Relaxed structures: Pd5AuAl6

In Pd5AuAl6, one Pd atom in 20 (site 2 of 3) was replaced by Ag or In. All runs used one cell of 48 atoms, in which the atoms and the lattice relaxed.

Pd5AuAl6 (P2/m), relaxed in HSE06:
{"group": "P2/m", "cell": {"a": 4.338, "b": 6.146, "c": 6.87, "beta": 107.99}, "sites": [["Al", "2j", 0.5, 0.2438, 0], ["Al", "4o", 0.1703, 0.246, 0.3401], ["Au", "1b", 0, 0.5, 0], ["Pd", "1a", 0, 0, 0], ["Pd", "2m", 0.3371, 0, 0.6724], ["Pd", "2n", 0.3305, 0.5, 0.6632]]}

Pd5AuAl6 (P2/m), relaxed in HISS:
{"group": "P2/m", "cell": {"a": 4.327, "b": 6.142, "c": 6.854, "beta": 108.0}, "sites": [["Al", "2j", 0.5, 0.2432, 0], ["Al", "4o", 0.1705, 0.2464, 0.3402], ["Au", "1b", 0, 0.5, 0], ["Pd", "1a", 0, 0, 0], ["Pd", "2m", 0.3363, 0, 0.6715], ["Pd", "2n", 0.3311, 0.5, 0.6647]]}

Ag substituting for Pd (site 2 of 3) in Pd5AuAl6 (P2/m), 1 in 20, relaxed in r2SCAN:
48
Lattice="-6.5952 0 -6.5292 2.1044 6.1408 -6.5426 2.1044 -6.1408 -6.5426" pbc="T T T"
Pd -2.351 -3.041 -15.291
Pd -2.351 3.041 -15.291
Ag -2.337 0 -15.208
Pd 2.027 0 -15.21
Al 2.033 -1.505 -13.082
Pd -4.465 0 -13.081
Pd -0.154 0 -13.08
Al 2.033 1.505 -13.082
Al -2.31 -1.545 -13.01
Al -2.31 1.545 -13.01
Al -4.467 -4.596 -10.908
Pd 2.064 -3.076 -10.881
Al -4.465 -1.513 -10.851
Al -0.117 -1.506 -10.859
Pd -2.301 0 -10.925
Pd 2.067 0 -10.949
Al -4.465 1.513 -10.851
Al -0.117 1.506 -10.859
Pd 2.064 3.076 -10.881
Al -4.467 4.596 -10.908
Pd -2.281 -3.087 -10.833
Pd -2.281 3.087 -10.833
Pd -0.096 -3.072 -8.757
Al 2.03 -1.527 -8.782
Al 2.03 1.527 -8.782
Pd -0.096 3.072 -8.757
Al -2.223 -4.611 -8.741
Al -2.279 -1.513 -8.746
Pd -4.438 0 -8.669
Pd -0.107 0 -8.68
Al -2.279 1.513 -8.746
Al -2.223 4.611 -8.741
Au 2.096 -3.054 -6.581
Au 2.096 3.054 -6.581
Au -2.238 -3.062 -6.52
Al -4.423 -1.508 -6.533
Al -0.071 -1.492 -6.54
Pd -2.257 0 -6.535
Al -4.423 1.508 -6.533
Al -0.071 1.492 -6.54
Au -2.238 3.062 -6.52
Pd -4.422 0 -4.388
Pd -0.041 0 -4.403
Al -2.219 -1.496 -4.316
Al -2.219 1.496 -4.316
Al -0.016 -1.507 -2.228
Al -0.016 1.507 -2.228
Pd 0.002 0 -0.006

Ag substituting for Pd (site 2 of 3) in Pd5AuAl6 (P2/m), 1 in 20, relaxed in PBEsol:
48
Lattice="-6.5821 0 -6.5161 2.0959 6.1181 -6.525 2.0959 -6.1181 -6.525" pbc="T T T"
Pd -2.354 -3.033 -15.253
Pd -2.354 3.033 -15.253
Ag -2.338 0 -15.168
Pd 2.014 0 -15.169
Al -2.311 -1.539 -12.98
Al 2.022 -1.501 -13.048
Pd -4.463 0 -13.048
Pd -0.159 0 -13.044
Al -2.311 1.539 -12.98
Al 2.022 1.501 -13.048
Al -4.461 -4.58 -10.88
Pd 2.055 -3.064 -10.852
Pd -2.301 0 -10.899
Pd 2.055 0 -10.925
Pd 2.055 3.064 -10.852
Al -4.461 4.58 -10.88
Pd -2.279 -3.077 -10.806
Al -4.458 -1.507 -10.826
Al -0.122 -1.5 -10.831
Al -4.458 1.507 -10.826
Al -0.122 1.5 -10.831
Pd -2.279 3.077 -10.806
Al 2.022 -1.518 -8.76
Al 2.022 1.518 -8.76
Al -2.225 -4.596 -8.72
Pd -0.101 -3.061 -8.734
Al -2.278 -1.508 -8.726
Pd -0.112 0 -8.656
Al -2.278 1.508 -8.726
Pd -0.101 3.061 -8.734
Al -2.225 4.596 -8.72
Pd -4.431 0 -8.647
Au 2.088 -3.041 -6.565
Au 2.088 3.041 -6.565
Au -2.237 -3.052 -6.504
Al -4.416 -1.504 -6.519
Al -0.075 -1.488 -6.523
Pd -2.255 0 -6.521
Al -4.416 1.504 -6.519
Al -0.075 1.488 -6.523
Au -2.237 3.052 -6.504
Pd -4.412 0 -4.383
Pd -0.044 0 -4.394
Al -2.215 -1.49 -4.305
Al -2.215 1.49 -4.305
Al -0.017 -1.501 -2.223
Al -0.017 1.501 -2.223
Pd 0.002 0 -0.007

Ag substituting for Pd (site 2 of 3) in Pd5AuAl6 (P2/m), 1 in 20, relaxed in HSE06:
48
Lattice="-6.6001 0 -6.5395 2.099 6.1505 -6.5458 2.099 -6.1505 -6.5458" pbc="T T T"
Pd -2.365 -3.041 -15.294
Pd -2.365 3.041 -15.294
Ag -2.349 0 -15.223
Pd 2.018 0 -15.22
Al 2.022 -1.5 -13.09
Pd -4.472 0 -13.097
Pd -0.169 0 -13.094
Al 2.022 1.5 -13.09
Al -2.321 -1.545 -13.013
Al -2.321 1.545 -13.013
Al -4.475 -4.597 -10.921
Al -4.473 -1.516 -10.857
Al -0.125 -1.509 -10.864
Pd -2.312 0 -10.931
Pd 2.06 0 -10.95
Al -4.473 1.516 -10.857
Al -0.125 1.509 -10.864
Al -4.475 4.597 -10.921
Pd -2.286 -3.092 -10.847
Pd -2.286 3.092 -10.847
Al -2.225 -4.615 -8.753
Pd -0.105 -3.077 -8.753
Al -2.287 -1.515 -8.758
Al 2.017 -1.535 -8.795
Al -2.287 1.515 -8.758
Al 2.017 1.535 -8.795
Pd -0.105 3.077 -8.753
Al -2.225 4.615 -8.753
Pd -4.445 0 -8.68
Pd -0.112 0 -8.69
Au 2.09 -3.057 -6.588
Au 2.09 3.057 -6.588
Au -2.245 -3.067 -6.524
Al -4.428 -1.504 -6.541
Al -0.077 -1.486 -6.545
Pd -6.598 0 -6.543
Pd -2.263 0 -6.542
Al -4.428 1.504 -6.541
Al -0.077 1.486 -6.545
Au -2.245 3.067 -6.524
Pd -0.04 -3.069 -4.357
Pd -4.434 0 -4.393
Pd -0.045 0 -4.403
Pd -0.04 3.069 -4.357
Al -2.222 -1.497 -4.317
Al -2.222 1.497 -4.317
Al -0.018 -1.51 -2.235
Al -0.018 1.51 -2.235

Ag substituting for Pd (site 2 of 3) in Pd5AuAl6 (P2/m), 1 in 20, relaxed in HISS:
48
Lattice="-6.5822 0 -6.5203 2.0976 6.1454 -6.531 2.0976 -6.1454 -6.531" pbc="T T T"
Pd -0.222 0 -17.435
Pd -2.351 -3.038 -15.245
Ag -2.339 0 -15.19
Pd 2.016 0 -15.191
Pd -2.351 3.038 -15.245
Al 2.024 -1.495 -13.059
Pd -4.456 0 -13.065
Pd -0.162 0 -13.065
Al 2.024 1.495 -13.059
Al -2.309 -1.54 -12.98
Al -2.309 1.54 -12.98
Al -4.459 -4.592 -10.891
Pd -2.298 0 -10.898
Pd 2.064 0 -10.917
Al -4.459 4.592 -10.891
Pd -2.278 -3.088 -10.83
Al -4.458 -1.516 -10.828
Al -0.119 -1.509 -10.838
Al -4.458 1.516 -10.828
Al -0.119 1.509 -10.838
Pd -2.278 3.088 -10.83
Al 2.016 -1.539 -8.774
Al 2.016 1.539 -8.774
Al -2.216 -4.607 -8.734
Pd -0.101 -3.074 -8.721
Al -2.277 -1.515 -8.736
Pd -4.435 0 -8.663
Pd -0.107 0 -8.675
Al -2.277 1.515 -8.736
Pd -0.101 3.074 -8.721
Al -2.216 4.607 -8.734
Au 2.091 -3.055 -6.569
Au 2.091 3.055 -6.569
Au -2.238 -3.065 -6.509
Al -4.415 -1.499 -6.523
Al -0.073 -1.482 -6.529
Pd -6.58 0 -6.524
Pd -2.254 0 -6.526
Al -4.415 1.499 -6.523
Al -0.073 1.482 -6.529
Au -2.238 3.065 -6.509
Pd -0.038 -3.068 -4.357
Pd -0.041 0 -4.386
Pd -0.038 3.068 -4.357
Al -2.214 -1.5 -4.305
Al -2.214 1.5 -4.305
Al -0.018 -1.512 -2.229
Al -0.018 1.512 -2.229

In substituting for Pd (site 2 of 3) in Pd5AuAl6 (P2/m), 1 in 20, relaxed in r2SCAN:
48
Lattice="-6.644 0 -6.5766 2.0954 6.1411 -6.5655 2.0954 -6.1411 -6.5655" pbc="T T T"
Pd -0.318 0 -17.562
Pd -2.416 -2.975 -15.378
Pd -2.416 2.975 -15.378
In -2.384 0 -15.263
Pd 2.036 0 -15.243
Al 2.001 -1.509 -13.135
Pd -4.47 0 -13.146
Pd -0.234 0 -13.142
Al 2.001 1.509 -13.135
Al -2.358 -1.624 -12.955
Al -2.358 1.624 -12.955
Al -4.521 -4.536 -11.066
Al -4.521 4.536 -11.066
Pd -2.351 0 -10.955
Pd 2.048 0 -11.022
Al -4.514 -1.521 -10.903
Al -0.153 -1.503 -10.911
Al -4.514 1.521 -10.903
Al -0.153 1.503 -10.911
Pd -2.304 -3.122 -10.823
Pd -2.304 3.122 -10.823
Al 1.934 -1.532 -8.859
Al 1.934 1.532 -8.859
Al -2.169 -4.595 -8.754
Pd -0.113 -3.074 -8.805
Al -2.334 -1.522 -8.775
Al -2.334 1.522 -8.775
Pd -0.113 3.074 -8.805
Al -2.169 4.595 -8.754
Pd -4.478 0 -8.711
Pd -0.167 0 -8.727
Au 2.063 -3.022 -6.685
Au 2.063 3.022 -6.685
Al -4.467 -1.517 -6.58
Al -0.088 -1.471 -6.571
Pd -6.633 0 -6.584
Pd -2.294 0 -6.569
Al -4.467 1.517 -6.58
Al -0.088 1.471 -6.571
Au -2.258 -3.048 -6.533
Au -2.258 3.048 -6.533
Pd -0.044 -3.06 -4.367
Pd -0.051 0 -4.427
Pd -0.044 3.06 -4.367
Al -2.242 -1.472 -4.336
Al -2.242 1.472 -4.336
Al 0 -1.503 -2.251
Al 0 1.503 -2.251

In substituting for Pd (site 2 of 3) in Pd5AuAl6 (P2/m), 1 in 20, relaxed in PBEsol:
48
Lattice="-6.6269 0 -6.5621 2.0924 6.1155 -6.5535 2.0924 -6.1155 -6.5535" pbc="T T T"
Pd -0.311 0 -17.545
Pd -2.407 -2.965 -15.351
Pd -2.407 2.965 -15.351
In -2.374 0 -15.23
Pd 2.041 0 -15.207
Al 2.003 -1.507 -13.111
Pd -4.461 0 -13.107
Pd -0.226 0 -13.109
Al 2.003 1.507 -13.111
Al -2.351 -1.616 -12.928
Al -2.351 1.616 -12.928
Al -4.505 -4.514 -11.047
Pd 2.052 0 -11.013
Al -4.505 4.514 -11.047
Al -4.501 -1.515 -10.88
Al -0.149 -1.495 -10.887
Pd -2.342 0 -10.932
Al -4.501 1.515 -10.88
Al -0.149 1.495 -10.887
Pd -2.291 -3.111 -10.795
Pd -2.291 3.111 -10.795
Pd -0.108 -3.061 -8.788
Al -2.328 -1.517 -8.755
Al 1.933 -1.517 -8.847
Al -2.328 1.517 -8.755
Al 1.933 1.517 -8.847
Pd -0.108 3.061 -8.788
Al -2.162 -4.582 -8.736
Pd -4.465 0 -8.688
Pd -0.174 0 -8.704
Al -2.162 4.582 -8.736
Au 2.06 -3.004 -6.684
Au 2.06 3.004 -6.684
Al -4.455 -1.516 -6.568
Al -0.089 -1.467 -6.557
Pd -6.615 0 -6.572
Pd -2.29 0 -6.555
Al -4.455 1.516 -6.568
Al -0.089 1.467 -6.557
Au -2.252 -3.039 -6.518
Au -2.252 3.039 -6.518
Pd -0.045 -3.048 -4.357
Pd -0.051 0 -4.421
Pd -0.045 3.048 -4.357
Al -2.236 -1.464 -4.325
Al -2.236 1.464 -4.325
Al 0.002 -1.496 -2.249
Al 0.002 1.496 -2.249

In substituting for Pd (site 2 of 3) in Pd5AuAl6 (P2/m), 1 in 20, relaxed in HSE06:
48
Lattice="-6.6513 0 -6.5826 2.0915 6.1507 -6.5653 2.0915 -6.1507 -6.5653" pbc="T T T"
Pd -0.344 0 -17.564
Pd -2.43 -2.974 -15.375
Pd -2.43 2.974 -15.375
In -2.395 0 -15.262
Pd 2.029 0 -15.243
Pd -0.255 0 -13.157
Al 1.99 -1.502 -13.135
Pd -4.476 0 -13.148
Al 1.99 1.502 -13.135
Al -2.373 -1.626 -12.949
Al -2.373 1.626 -12.949
Al -4.528 -4.538 -11.069
Al -4.528 4.538 -11.069
Pd -2.362 0 -10.956
Pd 2.035 0 -11.018
Al -4.525 -1.521 -10.902
Al -0.161 -1.506 -10.912
Al -4.525 1.521 -10.902
Al -0.161 1.506 -10.912
Pd -2.303 -3.127 -10.826
Pd -2.303 3.127 -10.826
Al 1.928 -1.543 -8.869
Al 1.928 1.543 -8.869
Al -2.17 -4.599 -8.762
Pd -0.117 -3.079 -8.796
Al -2.338 -1.521 -8.781
Al -2.338 1.521 -8.781
Pd -0.117 3.079 -8.796
Al -2.17 4.599 -8.762
Pd -4.485 0 -8.714
Pd -0.162 0 -8.737
Au 2.056 -3.027 -6.69
Au 2.056 3.027 -6.69
Al -4.473 -1.511 -6.584
Al -0.094 -1.465 -6.574
Pd -6.641 0 -6.583
Pd -2.297 0 -6.574
Al -4.473 1.511 -6.584
Al -0.094 1.465 -6.574
Au -2.269 -3.054 -6.536
Au -2.269 3.054 -6.536
Pd -0.038 -3.064 -4.386
Pd -0.061 0 -4.425
Pd -0.038 3.064 -4.386
Al -2.245 -1.473 -4.336
Al -2.245 1.473 -4.336
Al -0.002 -1.504 -2.255
Al -0.002 1.504 -2.255

In substituting for Pd (site 2 of 3) in Pd5AuAl6 (P2/m), 1 in 20, relaxed in HISS:
48
Lattice="-6.6322 0 -6.5614 2.0896 6.1458 -6.5483 2.0896 -6.1458 -6.5483" pbc="T T T"
Pd -0.328 0 -17.501
Pd -2.413 -2.973 -15.322
Pd -2.413 2.973 -15.322
In -2.384 0 -15.227
Pd 2.02 0 -15.216
Al 1.992 -1.496 -13.101
Pd -4.463 0 -13.124
Pd -0.244 0 -13.122
Al 1.992 1.496 -13.101
Al -2.36 -1.615 -12.92
Al -2.36 1.615 -12.92
Al -4.512 -4.537 -11.032
Pd 2.042 0 -10.977
Al -4.512 4.537 -11.032
Al -4.51 -1.52 -10.872
Al -0.153 -1.505 -10.882
Pd -2.35 0 -10.923
Al -4.51 1.52 -10.872
Al -0.153 1.505 -10.882
Pd -2.297 -3.12 -10.81
Pd -2.297 3.12 -10.81
Pd -0.116 -3.075 -8.761
Al -2.327 -1.519 -8.758
Al 1.929 -1.549 -8.841
Al -2.327 1.519 -8.758
Al 1.929 1.549 -8.841
Pd -0.116 3.075 -8.761
Al -2.165 -4.59 -8.741
Pd -4.474 0 -8.696
Pd -0.153 0 -8.717
Al -2.165 4.59 -8.741
Au 2.059 -3.027 -6.659
Au 2.059 3.027 -6.659
Al -4.459 -1.506 -6.564
Al -0.091 -1.464 -6.554
Pd -6.622 0 -6.564
Pd -2.287 0 -6.558
Al -4.459 1.506 -6.564
Al -0.091 1.464 -6.554
Au -2.263 -3.053 -6.521
Au -2.263 3.053 -6.521
Pd -0.038 -3.063 -4.379
Pd -0.056 0 -4.404
Pd -0.038 3.063 -4.379
Al -2.236 -1.477 -4.325
Al -2.236 1.477 -4.325
Al -0.004 -1.506 -2.246
Al -0.004 1.506 -2.246
